Relaxed structures: InGa3Sb4

A uniaxial stress strained InGa3Sb4 along [001]. Positive strain is tensile. Indices refer to the conventional cell of the ordered crystal (Pm). On the hexagonal axes of the simpler crystal in which Ga and In aren't told apart, [001] is of the type <10-10>. The atoms and the rest of the lattice relaxed, so that the only stress is the imposed one.

InGa3Sb4 (Pm), -1.5% uniaxial strain along [001], relaxed in PBE (VASP):
{"group": "Pm", "cell": {"a": 7.355, "b": 4.48, "c": 7.612, "beta": 90.03}, "sites": [["Ga", "1a", 0.4999, 0, 0.8378], ["Ga", "1a", 0.9997, 0, 0.1675], ["Ga", "1b", 0.4997, 0.5, 0.3291], ["In", "1b", 0.9967, 0.5, 0.6656], ["Sb", "1a", 0.1342, 0, 0.8443], ["Sb", "1a", 0.6302, 0, 0.1699], ["Sb", "1b", 0.131, 0.5, 0.3182], ["Sb", "1b", 0.6091, 0.5, 0.6677]]}

InGa3Sb4 (Pm), -3% uniaxial strain along [001], relaxed in PBE (VASP):
{"group": "Pm", "cell": {"a": 7.368, "b": 4.504, "c": 7.496, "beta": 90.06}, "sites": [["Ga", "1a", 0.4996, 0, 0.8384], ["Ga", "1a", 0.9994, 0, 0.1671], ["Ga", "1b", 0.4991, 0.5, 0.3293], ["In", "1b", 0.9958, 0.5, 0.6655], ["Sb", "1a", 0.1348, 0, 0.8414], ["Sb", "1a", 0.6307, 0, 0.1726], ["Sb", "1b", 0.1315, 0.5, 0.3154], ["Sb", "1b", 0.6094, 0.5, 0.6703]]}

InGa3Sb4 (Pm), -4.5% uniaxial strain along [001], relaxed in PBE (VASP):
{"group": "Pm", "cell": {"a": 7.38, "b": 4.533, "c": 7.38, "beta": 90.07}, "sites": [["Ga", "1a", 0.4995, 0, 0.8389], ["Ga", "1a", 0.9991, 0, 0.1668], ["Ga", "1b", 0.4986, 0.5, 0.3294], ["In", "1b", 0.9949, 0.5, 0.6656], ["Sb", "1a", 0.1355, 0, 0.8382], ["Sb", "1a", 0.6313, 0, 0.1757], ["Sb", "1b", 0.1319, 0.5, 0.3122], ["Sb", "1b", 0.6096, 0.5, 0.6732]]}

InGa3Sb4 (Pm), -4.5% uniaxial strain along [001], other dimensions held, relaxed in PBE (VASP):
{"group": "Pm", "cell": {"a": 7.342, "b": 4.453, "c": 7.38, "beta": 90.02}, "sites": [["Ga", "1a", 0.4993, 0, 0.1609], ["Ga", "1a", 0.9988, 0, 0.8329], ["Ga", "1b", 0.4984, 0.5, 0.6709], ["In", "1b", 0.994, 0.5, 0.3347], ["Sb", "1a", 0.1361, 0, 0.1598], ["Sb", "1a", 0.6319, 0, 0.8261], ["Sb", "1b", 0.1325, 0.5, 0.6858], ["Sb", "1b", 0.6094, 0.5, 0.3289]]}
